Relaxed structures: GeBi2As2I2

In GeBi2As2I2, every As atom was replaced by P or Sb. Each began in the structure of GeBi2As2I2, and the atoms and the lattice relaxed within its symmetry.

GeBi2As2I2 (R-3m), unstable to distortion according to a learned potential, relaxed in r2SCAN+rVV10 (VASP):
{"group": "R-3m", "cell": {"a": 4.176, "c": 41.744}, "sites": [["As", "6c", 0, 0, 0.2975], ["Bi", "6c", 0, 0, 0.4078], ["Ge", "3a", 0, 0, 0], ["I", "6c", 0, 0, 0.1266]]}

GeBi2As2I2 (R-3m), unstable to distortion according to a learned potential, relaxed in vdW-DF-cx (SIESTA):
{"group": "R-3m", "cell": {"a": 4.202, "c": 41.518}, "sites": [["As", "6c", 0, 0, 0.2967], ["Bi", "6c", 0, 0, 0.4093], ["Ge", "3a", 0, 0, 0], ["I", "6c", 0, 0, 0.1286]]}

GeBi2P2I2 (R-3m), unstable to distortion according to a learned potential, relaxed in r2SCAN+rVV10 (VASP):
{"group": "R-3m", "cell": {"a": 4.085, "c": 41.353}, "sites": [["Bi", "6c", 0, 0, 0.4056], ["Ge", "3a", 0, 0, 0], ["I", "6c", 0, 0, 0.1258], ["P", "6c", 0, 0, 0.2984]]}

GeBi2P2I2 (R-3m), unstable to distortion according to a learned potential, relaxed in vdW-DF-cx (SIESTA):
{"group": "R-3m", "cell": {"a": 4.103, "c": 41.102}, "sites": [["Bi", "6c", 0, 0, 0.4069], ["Ge", "3a", 0, 0, 0], ["I", "6c", 0, 0, 0.1278], ["P", "6c", 0, 0, 0.2981]]}

GeBi2Sb2I2 (R-3m), unstable to distortion according to a learned potential, relaxed in r2SCAN+rVV10 (VASP):
{"group": "R-3m", "cell": {"a": 4.353, "c": 42.678}, "sites": [["Bi", "6c", 0, 0, 0.4124], ["Ge", "3a", 0, 0, 0], ["I", "6c", 0, 0, 0.1281], ["Sb", "6c", 0, 0, 0.2956]]}

GeBi2Sb2I2 (R-3m), unstable to distortion according to a learned potential, relaxed in vdW-DF-cx (SIESTA):
{"group": "R-3m", "cell": {"a": 4.373, "c": 42.357}, "sites": [["Bi", "6c", 0, 0, 0.4138], ["Ge", "3a", 0, 0, 0], ["I", "6c", 0, 0, 0.1302], ["Sb", "6c", 0, 0, 0.2949]]}

GeBi2P2I2 (R-3m), held on the lattice of GeBi2As2I2, relaxed in rev-vdW-DF2 (VASP):
{"group": "R-3m", "cell": {"a": 4.198, "c": 41.64}, "sites": [["Bi", "6c", 0, 0, 0.4046], ["Ge", "3a", 0, 0, 0], ["I", "6c", 0, 0, 0.1242], ["P", "6c", 0, 0, 0.2984]]}

GeBi2P2I2 (R-3m), held on the lattice of GeBi2As2I2, relaxed in r2SCAN+rVV10 (VASP):
{"group": "R-3m", "cell": {"a": 4.177, "c": 41.732}, "sites": [["Bi", "6c", 0, 0, 0.4042], ["Ge", "3a", 0, 0, 0], ["I", "6c", 0, 0, 0.1234], ["P", "6c", 0, 0, 0.2986]]}

GeBi2P2I2 (R-3m), held on the lattice of GeBi2As2I2, relaxed in vdW-DF-cx (SIESTA):
{"group": "R-3m", "cell": {"a": 4.202, "c": 41.52}, "sites": [["Bi", "6c", 0, 0, 0.4055], ["Ge", "3a", 0, 0, 0], ["I", "6c", 0, 0, 0.1252], ["P", "6c", 0, 0, 0.2983]]}
